Relaxed structures: SrCu2O3

In SrCu2O3, one Cu atom in 12 was replaced by Ru or Hf. All runs used one cell of 36 atoms, in which the atoms and the lattice relaxed.

Ru substituting for Cu in SrCu2O3 (Cmmm), 1 in 12, spin-polarized, relaxed in PBEsol:
36
Lattice="3.95 0 -6.9741 -5.9253 -5.7307 -0.0002 -5.9253 5.7307 -0.0002" pbc="T T T"
Cu -3.903 -3.873 -5.234
O -1.953 -3.809 -5.229
O -3.99 -1.957 -5.231
O 0 -1.968 -5.231
Ru -5.925 -1.895 -5.231
Cu -1.969 -1.908 -5.221
O -5.925 0.026 -5.231
O -1.963 -0.029 -5.227
O 1.963 -0.029 -5.234
Cu -5.925 1.896 -5.231
O -3.973 1.922 -5.232
Cu -2.023 1.857 -5.227
O 0 1.891 -5.231
Cu -3.956 3.823 -5.241
O -1.936 3.773 -5.23
Sr -7.943 0.025 -3.451
Sr 0.008 -0.026 -3.485
Sr -3.917 0.037 -3.445
O -5.928 -3.771 -1.764
Cu -5.925 -1.879 -1.815
O -3.945 -1.939 -1.764
O -5.926 0.02 -1.754
Cu -3.956 -3.822 -1.743
O -7.9 -1.936 -1.744
Cu -1.975 -1.883 -1.744
O -9.875 0.02 -1.734
O -1.975 0.013 -1.744
Cu -5.92 1.909 -1.744
Cu -1.975 1.91 -1.744
O -7.9 1.961 -1.744
O -3.947 1.96 -1.723
O -5.931 3.792 -1.723
Cu -3.951 3.851 -1.672
Sr -7.858 0.025 -0.036
Sr -3.958 -0.026 -0.002
Sr -0.033 0.037 -0.043

Ru substituting for Cu in SrCu2O3 (Cmmm), 1 in 12, spin-polarized, relaxed in r2SCAN (second run):
36
Lattice="3.9614 0 -7.0101 -5.9421 -5.7814 0 -5.9421 5.7814 0" pbc="T T T"
Cu -3.91 -3.908 -5.257
O -1.971 -3.847 -5.254
O -3.993 -1.973 -5.256
O 0 -1.977 -5.258
Ru -5.942 -1.913 -5.258
Cu -1.971 -1.92 -5.252
O -5.942 0.026 -5.258
O -1.98 -0.011 -5.257
O 1.98 -0.011 -5.258
Cu -5.942 1.937 -5.258
O -3.971 1.935 -5.261
Cu -2.032 1.873 -5.259
O 0 1.928 -5.258
O -1.95 3.809 -5.26
Cu -3.971 3.862 -5.263
Sr -7.959 0.022 -3.468
Sr -3.932 0.041 -3.459
Sr 0.004 -0.03 -3.498
Cu -3.966 -3.859 -1.755
O -5.943 -3.814 -1.776
O -7.923 -1.963 -1.753
O -3.956 -1.961 -1.767
Cu -5.939 -1.904 -1.803
Cu -1.981 -1.912 -1.753
O -5.939 0.019 -1.76
O -1.981 0.003 -1.753
Cu -1.981 1.928 -1.753
O -7.923 1.979 -1.753
O -9.906 0.019 -1.745
Cu -5.938 1.923 -1.75
O -3.961 1.967 -1.729
O -5.948 3.82 -1.738
Cu -3.965 3.878 -1.702
Sr -7.887 0.022 -0.037
Sr -3.966 -0.03 -0.007
Sr -0.029 0.041 -0.046

Ru substituting for Cu in SrCu2O3 (Cmmm), 1 in 12, spin-polarized, relaxed in HSE06 (doubtful):
36
Lattice="3.9868 0 -7.0341 -5.9804 -5.7919 -0.0001 -5.9804 5.7919 -0.0001" pbc="T T T"
Sr -0.006 -0.054 -7.026
Cu -3.936 -3.895 -5.278
O -2 -3.864 -5.279
O -4.059 -1.969 -5.274
Ru -5.98 -1.903 -5.276
Cu -1.97 -1.926 -5.272
O 0 -1.949 -5.276
O -5.98 0.026 -5.276
O -1.995 0.018 -5.274
O 1.995 0.018 -5.278
O -3.98 1.928 -5.273
Cu -2.045 1.897 -5.273
Cu -5.98 1.973 -5.276
O 0 1.954 -5.276
O -1.922 3.823 -5.278
Cu -4.011 3.865 -5.279
Sr 0.006 -0.054 -3.525
Sr -8.017 0.019 -3.485
Sr -3.951 0.027 -3.482
Cu -4.001 -3.867 -1.758
O -5.976 -3.823 -1.782
O -7.974 -1.982 -1.759
O -3.99 -1.972 -1.772
Cu -5.974 -1.92 -1.809
Cu -1.993 -1.928 -1.759
O -9.969 0.008 -1.754
O -5.979 0.008 -1.764
O -1.993 0.001 -1.759
Cu -5.966 1.925 -1.759
Cu -1.993 1.928 -1.759
O -7.974 1.981 -1.759
O -3.992 1.969 -1.736
O -5.978 3.82 -1.746
Cu -3.993 3.872 -1.708
Sr -7.931 0.019 -0.033
Sr -0.036 0.027 -0.035

Hf substituting for Cu in SrCu2O3 (Cmmm), 1 in 12, relaxed in r2SCAN:
36
Lattice="4.0073 -0.316 -7.0464 -5.9866 -5.7438 -0.2481 -5.9759 5.733 0.2825" pbc="T T T"
Sr -0.008 -0.384 -7.033
Sr -3.987 -0.343 -6.974
Sr -1.971 5.316 -6.685
Cu -3.914 -4.177 -5.715
O -1.93 -4.119 -5.596
O -0.005 1.618 -5.563
Cu -2.052 1.581 -5.375
O -3.984 -2.285 -5.291
O -0.011 -2.302 -5.306
Cu -1.98 -2.22 -5.305
O -4.03 1.641 -5.265
O -1.996 -0.32 -5.224
O 1.998 -0.325 -5.234
Cu -5.97 1.541 -5.205
O -5.961 -0.38 -5.032
Cu -3.996 3.523 -5.007
O -1.951 3.47 -4.958
Hf -5.939 -2.463 -4.732
Sr 0 -0.206 -3.551
Sr -8.079 -0.011 -3.368
Sr -3.875 0.038 -3.377
O -5.868 -3.47 -3.008
Cu -4.004 -3.809 -2.025
Cu -5.99 -1.887 -1.843
O -3.954 -1.918 -1.769
O -8.005 -1.968 -1.686
Cu -1.992 -1.894 -1.708
O -1.886 0.034 -1.67
O -4.119 1.926 -1.7
O -10.06 -0.002 -1.645
O -6.037 0.012 -1.635
O -7.936 1.95 -1.626
Cu -6.017 1.875 -1.628
Cu -2.022 1.914 -1.552
Cu -4.007 3.807 -1.467
O -6.004 3.749 -1.44

Hf substituting for Cu in SrCu2O3 (Cmmm), 1 in 12, relaxed in PBEsol:
36
Lattice="3.9881 -0.3035 -7.0062 -5.9543 -5.723 -0.2353 -5.9438 5.7123 0.2736" pbc="T T T"
Sr -0.007 -0.377 -6.99
Sr -3.968 -0.327 -6.928
Sr -1.955 5.306 -6.654
Cu -3.901 -4.159 -5.679
O -1.924 -4.097 -5.558
O 0 1.601 -5.518
O -3.965 -2.27 -5.285
O -0.01 -2.29 -5.291
Cu -1.973 -2.203 -5.284
Cu -2.028 1.581 -5.348
O -1.987 -0.313 -5.177
O 1.993 -0.317 -5.192
Cu -5.936 1.535 -5.171
O -3.999 1.644 -5.236
O -5.924 -0.374 -4.981
Cu -3.965 3.519 -4.999
O -1.931 3.467 -4.954
Hf -5.902 -2.448 -4.682
Sr 0.002 -0.209 -3.529
Sr -3.847 0.065 -3.351
Sr -8.035 0.008 -3.341
O -5.834 -3.476 -2.955
Cu -3.989 -3.791 -2.029
Cu -5.959 -1.868 -1.842
O -3.938 -1.898 -1.784
O -7.96 -1.954 -1.688
Cu -1.984 -1.875 -1.695
O -1.867 0.042 -1.656
O -4.087 1.92 -1.673
O -10.004 0.002 -1.629
O -6.016 0.012 -1.597
Cu -5.989 1.872 -1.601
O -7.914 1.95 -1.609
Cu -2.001 1.911 -1.541
Cu -3.982 3.801 -1.47
O -5.969 3.743 -1.436
